Relaxed structures: InScN2

One point defect at a time was put into InScN2: In-on-Sc antisite; In vacancy; In interstitial. The perfect cell has 36 atoms. Its lattice was held, and the atoms relaxed.

A neutral In-on-Sc antisite in InScN2 (P3m1), 36-atom cell, relaxed in PBEsol (VASP):
{"group": "R3m", "cell": {"a": 10.607, "c": 16.384}, "sites": [["In", "3a", 0, 0, 0.1657], ["In", "9b", 0.1096, 0.5548, 0.0008], ["In", "9b", 0.1106, 0.5553, 0.332], ["In", "9b", 0.1108, 0.2216, 0.998], ["N", "3a", 0, 0, 0.2977], ["N", "3a", 0, 0, 0.6251], ["N", "3a", 0, 0, 0.9563], ["N", "9b", 0.1069, 0.5534, 0.7969], ["N", "9b", 0.1107, 0.5554, 0.1334], ["N", "9b", 0.111, 0.5555, 0.4648], ["N", "18c", 0.0003, 0.334, 0.958], ["Sc", "3a", 0, 0, 0.4974], ["Sc", "3a", 0, 0, 0.8288], ["Sc", "18c", 0.0001, 0.3328, 0.8306]]}

A neutral In vacancy in InScN2 (P3m1), 36-atom cell, spin-polarized, relaxed in PBEsol (VASP):
{"group": "R3m", "cell": {"a": 10.607, "c": 16.384}, "sites": [["In", "3a", 0, 0, 0.4415], ["In", "3a", 0, 0, 0.7752], ["In", "18c", 0.003, 0.3347, 0.1117], ["N", "3a", 0, 0, 0.254], ["N", "3a", 0, 0, 0.576], ["N", "3a", 0, 0, 0.9073], ["N", "9b", 0.2125, 0.425, 0.7329], ["N", "9b", 0.2216, 0.4432, 0.4037], ["N", "9b", 0.2222, 0.4443, 0.0684], ["N", "18c", 0.0003, 0.3324, 0.5769], ["Sc", "9b", 0.2202, 0.1101, 0.9402], ["Sc", "9b", 0.2219, 0.111, 0.6091], ["Sc", "9b", 0.222, 0.4441, 0.9402]]}

A neutral In interstitial in InScN2 (P3m1), 36-atom cell, relaxed in PBEsol (VASP):
37
Lattice="0 6.124 5.4612 -5.3035 3.062 -5.4612 -5.3035 -3.062 5.4612" pbc="T T T"
Sc -5.304 3.146 -2.662
N -5.304 3.174 -0.563
In -8.773 1.105 -0.367
In -1.834 1.105 -0.367
In -5.304 1.079 -0.149
In -5.304 7.267 0.022
In -7.141 4.055 0.103
In -3.466 4.055 0.103
N -8.981 1.257 1.998
N -1.626 1.257 1.998
N -5.304 1.056 2.121
N -7.125 4.111 2.25
N -3.482 4.111 2.25
Sc -7.207 0.063 2.316
Sc -3.4 0.063 2.316
N -5.304 7.278 2.252
Sc -5.304 3.148 2.534
Sc -7.066 6.173 2.591
Sc -3.541 6.173 2.591
Sc -8.71 3.095 3.127
Sc -1.897 3.095 3.127
N -7.377 0.04 4.315
N -3.23 0.04 4.315
In -5.304 0.951 4.485
N -5.304 3.07 4.606
N -7.037 6.091 4.752
N -3.57 6.091 4.752
N -8.804 3.085 5.177
N -1.803 3.085 5.177
In -6.958 4.076 5.479
In -3.649 4.076 5.479
In -5.304 -0.46 6.655
N -7.032 4.087 7.639
N -3.575 4.087 7.639
Sc -5.304 3.013 8.152
N -5.304 0.905 8.303
N -5.304 3.147 10.205
